Computed properties of InGa2S2Se (Cm)

InGa2S2Se was built from InGa2Te2Se (Cm; itself made from GaTe by substitution) by replacing Te by S.

VASP relaxed the cell in r2SCAN+D3(BJ), with PBE PAW potentials (S, Ga_d, Se, In_d), a 450 eV cutoff, Gaussian smearing of 0.02 eV. That geometry also served for the hybrid HSE06+D3(BJ) (VASP). A copy was also relaxed with rev-vdW-DF2 (VASP).

Computing times, on virtual CPUs of a shared Intel Xeon server
Method | k-points | One run
r2SCAN+D3(BJ) (VASP) | 6×6×2 | not given
r2SCAN+D3(BJ) (GPAW) | 6×6×2 | 12 min on 8 CPUs
rev-vdW-DF2 (VASP) | 6×6×2 | not given
MS2 (GPAW) | 6×6×2 | 13 min on 8 CPUs
r2SCAN-L (VASP) | 6×6×2 | not given
M06-SX (VASP) | 3×3×1 | not given
HSE06+D3(BJ) (VASP) | 3×3×1 | not given
One run is the wall time to compute the 12-atom cell from scratch, at fixed geometry with those k-points, plus any analysis of its bands, orbitals and charges, which differs between methods.

The formation energy's elemental references include the S8 molecule.

Band gap (eV): r2SCAN+D3(BJ) gives 1.69, HSE06+D3(BJ) gives 2.10, rev-vdW-DF2 gives 1.09
Formation energy (eV/atom): r2SCAN+D3(BJ) gives −0.690, rev-vdW-DF2 gives −0.584
Volume per atom (Å³): r2SCAN+D3(BJ) gives 24.72, rev-vdW-DF2 gives 24.90
Harmonic-mean electron mass (m_e): r2SCAN+D3(BJ) gives 0.299, rev-vdW-DF2 gives 0.247

In r2SCAN+D3(BJ) the gap is direct; the valence edge is mainly Se p, S p and In p.

At 0 K, the machine-learned potential PET-OMat-S+D3(BJ) finds no imaginary vibration in a supercell of 24 atoms.

data_InGa2S2Se
_symmetry_space_group_name_H-M 'Cm'
_symmetry_Int_Tables_number 8
_cell_length_a 17.013
_cell_length_b 3.709
_cell_length_c 9.707
_cell_angle_alpha 90
_cell_angle_beta 104.44
_cell_angle_gamma 90
loop_
_atom_site_label
_atom_site_fract_x
_atom_site_fract_y
_atom_site_fract_z
Ga1 0.8623 0 0.5664
Ga2 0.7612 0 0.7061
Ga3 0.5618 0 0.0856
Ga4 0.4333 0 0.9073
Se1 0.5289 0 0.3239
Se2 0.4551 0 0.6621
In1 0.1318 0 0.4403
In2 0.248 0 0.2932
S1 0.1423 0 0.0554
S2 0.851 0 0.9316
S3 0.1754 0 0.7074
S4 0.8491 0 0.3207